Relaxed structures: SrTiO3

In SrTiO3, a fraction x of the Sr atoms was replaced by Ca. Every composition used one cell of 10 atoms with 2 of these sites, and the atoms and the lattice relaxed.

SrTiO3 (Pm-3m), relaxed in optB88-vdW (VASP):
{"group": "Pm-3m", "cell": {"a": 3.926}, "sites": [["O", "3c", 0, 0.5, 0.5], ["Sr", "1a", 0, 0, 0], ["Ti", "1b", 0.5, 0.5, 0.5]]}

SrCaTi2O6 (Fm-3m), unstable to distortion according to a learned potential, relaxed in r2SCAN (our DFT code):
{"group": "Fm-3m", "cell": {"a": 7.761}, "sites": [["Ca", "4a", 0, 0, 0], ["O", "24d", 0, 0.25, 0.25], ["Sr", "4b", 0, 0, 0.5], ["Ti", "8c", 0.25, 0.25, 0.25]]}

SrCaTi2O6 (Fm-3m), unstable to distortion according to a learned potential, relaxed in optB88-vdW (VASP):
{"group": "Fm-3m", "cell": {"a": 7.797}, "sites": [["Ca", "4a", 0, 0, 0], ["O", "24d", 0, 0.25, 0.25], ["Sr", "4b", 0, 0, 0.5], ["Ti", "8c", 0.25, 0.25, 0.25]]}

CaTiO3 (Pm-3m), relaxed in optB88-vdW (VASP):
{"group": "Pm-3m", "cell": {"a": 3.87}, "sites": [["Ca", "1a", 0, 0, 0], ["O", "3c", 0, 0.5, 0.5], ["Ti", "1b", 0.5, 0.5, 0.5]]}
